Relaxed structures: GaAl3N4

In GaAl3N4, every Ga atom was replaced by Sc, Ti or Y. Each began in the structure of GaAl3N4, and the atoms and the lattice relaxed within its symmetry.

TiAl3N4 (P-43m), spin-polarized, relaxed in PBEsol (Quantum ESPRESSO):
{"group": "P-43m", "cell": {"a": 4.435}, "sites": [["Al", "3c", 0, 0.5, 0.5], ["N", "4e", 0.2548, 0.2548, 0.2548], ["Ti", "1a", 0, 0, 0]]}

YAl3N4 (P-43m), relaxed in PBEsol (Quantum ESPRESSO):
{"group": "P-43m", "cell": {"a": 4.598}, "sites": [["Al", "3c", 0, 0.5, 0.5], ["N", "4e", 0.2722, 0.2722, 0.2722], ["Y", "1a", 0, 0, 0]]}

ScAl3N4 (P-43m), held on the lattice of GaAl3N4, relaxed in PBEsol (Quantum ESPRESSO):
{"group": "P-43m", "cell": {"a": 4.407}, "sites": [["Al", "3c", 0, 0.5, 0.5], ["N", "4e", 0.2631, 0.2631, 0.2631], ["Sc", "1a", 0, 0, 0]]}
